Trigonal BaSrPb2Br2 from first principles

BaSrPb2Br2 was modelled from BaPbI (R-3m) by replacing I by Br, then making a 1 + 1 superlattice of Ba and Sr (0001) planes (on the ordered crystal's own axes).

We optimised the atoms and lattice with plane-wave PBEsol in Quantum ESPRESSO, keeping the symmetry. For comparison we relaxed it with the machine-learned potential SevenNet-l3i5 and r2SCAN (VASP).

Computing times, on virtual CPUs of a shared AMD EPYC server
Method | k-points | One run
PBEsol (Quantum ESPRESSO) | 6×6×6 | 2.3 min on 6 CPUs
r2SCAN (VASP) | 6×6×6 | not given
HSE06 (VASP) | 3×3×3 | not given
SevenNet-l3i5 | n/a | under 1 s on 1 CPU
One run is the wall time to compute the 6-atom cell from scratch, at fixed geometry with those k-points, plus any analysis of its bands, orbitals and charges, which differs between methods. Semilocal runs correct the energies, forces and stresses of HSE06 (VASP) for a coarse k-mesh, and a single run's time leaves them out.

The formation energy's elemental references include the Br2 molecule.

Trigonal, R3m (No. 160, hexagonal axes), with a = 4.916 Å, c = 29.983 Å
Br 3a (0, 0, 0.8009), 3a (0, 0, 0.2070)
Sr 3a (0, 0, 0.9110)
Ba 3a (0, 0, 0.0855)
Pb 3a (0, 0, 0.6434), 3a (0, 0, 0.3522)

Property | PBEsol | SevenNet-l3i5 | r2SCAN
Formation energy (eV/atom) | −1.344 | −1.303 | −1.543
Volume per atom (Å³) | 34.86 | 37.48 | 36.48
Bulk modulus (GPa) | n/a | 24 | n/a

It has no band gap in PBEsol. MS-B86bl in the program VASP has no result, as it relaxes the crystal to another structure.

At 0 K, SevenNet-l3i5 finds a vibration that is very soft or unstable.